Computed properties of TaNbSe5 (C2/m)

TaNbSe5 was modelled from TaNbO5 (C2/m; itself made from Ta2O5 by substitution) by replacing O by Se.

Method
We optimised the atoms and lattice with plane-wave r2SCAN in VASP, keeping the symmetry. For comparison we relaxed it with PBEsol (VASP) and the machine-learned potential MACE-MPA-0.

Computing times, on virtual CPUs of a shared Intel Xeon server
Method | k-points | One run
r2SCAN (VASP) | 7×4×4 | not given
r2SCAN (GPAW) | 7×4×4 | 16 min on 8 CPUs
PBEsol (VASP) | 7×4×4 | not given
SCAN (VASP) | 7×4×4 | not given
HSE06 (VASP) | 4×2×2 | not given
MACE-MPA-0 | n/a | under 1 s on 1 CPU
One run is the wall time to compute the 14-atom cell from scratch, at fixed geometry with those k-points, plus any analysis of its bands, orbitals and charges, which differs between methods.

A machine-learned potential finds that this structure, once disturbed, distorts and gains at least 127 meV per atom. The relaxed crystal lies within 0.1 Å of the higher symmetry Immm. In a test of crystals so near a higher symmetry, about one in twenty had stopped over 1 meV per atom short of its minimum. The density of states is a broadened average over interpolated bands, and can be 20% or more from the value at the Fermi level itself.

Structure
Monoclinic, C2/m (No. 12), with a = 16.373 Å, b = 9.970 Å, c = 5.147 Å, β = 108.3°
Se 8j (0.3385, 0.251, 0.340), 4i (0.6712, 0, 0.170), 2d (0, 1/2, 1/2), 4i (0.1697, 0, 0.168), 2c (0, 0, 1/2)
Nb 4i (0.3420, 0, 0.344)
Ta 4i (0.1591, 0, 0.655)

Properties
Property | Method and value
Formation energy (eV/atom) | r2SCAN gives −0.499, PBEsol gives −0.376, MACE-MPA-0 gives −0.435
Volume per atom (Å³) | r2SCAN gives 28.49, PBEsol gives 27.60, MACE-MPA-0 gives 28.28
Bulk modulus (GPa) | MACE-MPA-0 gives 27
Density of states within 0.4 eV of E_F (states/eV per atom) | r2SCAN gives 0.54, PBEsol gives 0.59

It has no band gap in r2SCAN, and the states at the Fermi level are mainly Se p and Nb d.

Stability
At 0 K, MACE-MPA-0 finds it unstable, with imaginary vibration at the zone centre (down to 35i cm⁻¹).